Computed properties of Cd2Hg2MgZn3Se8 (Cm)

Cd2Hg2MgZn3Se8 was modelled from CdHgZn2Se4 (Pmm2; itself made from CdSe by substitution) by replacing 25% of the Zn by Mg in an ordered pattern.

PBE: plane-wave DFT, gave the structure
PET-MAD-S 1.6: machine-learned potential, relaxed for itself
r2SCAN: meta-GGA DFT, at the PBE geometry

Computing times, on virtual CPUs of a shared Intel Xeon (Granite Rapids) server
Method | k-points | One run
PBE | 4×4×3 | 3.1 min on 2 CPUs
r2SCAN | 4×4×3 | 2.3 min on 2 CPUs
PET-MAD-S 1.6 | n/a | under 1 s on 1 CPU
One run is the wall time to compute the 16-atom cell from scratch, at fixed geometry with those k-points, plus any analysis of its bands, orbitals and charges, which differs between methods.

Spin-orbit coupling is left out of the properties listed below, though the crystal holds Hg.

Property | Method and value
Band gap (eV) | PBE gives 0.42, r2SCAN gives 0.86
Formation energy (eV/atom) | PBE gives −0.618, PET-MAD-S 1.6 gives −0.752
Volume per atom (Å³) | PBE gives 27.14, PET-MAD-S 1.6 gives 26.29
Bulk modulus (GPa) | PET-MAD-S 1.6 gives 52

In PBE the gap is direct in this ordered cell; the valence edge is mainly Se p; the conduction edge is mainly Zn s, Se s and Hg s.

At 0 K, PET-MAD-S 1.6 finds no imaginary vibration at the zone centre.

The crystal is monoclinic (Cm). Its primitive cell in fractional coordinates:
a, b, c = 7.377, 7.377, 8.48 Å; α, β, γ = 90°, 90°, 70.18°
Mg 0.9997 0.9997 0.25
Zn 0.4984 0.4984 0.2485
Zn 0.0013 0.0013 0.7513
Zn 0.5004 0.5004 0.7505
Se 0.6262 0.1398 0.2477
Se 0.1398 0.6262 0.2477
Se 0.611 0.611 0.4992
Se 0.1147 0.1147 0.5081
Se 0.6398 0.1381 0.752
Se 0.1381 0.6398 0.752
Se 0.6138 0.6138 0.9999
Se 0.1168 0.1168 0.9933
Cd 0.4999 0.9991 0.9966
Cd 0.9991 0.4999 0.9966
Hg 0.5018 0.9991 0.5034
Hg 0.9991 0.5018 0.5034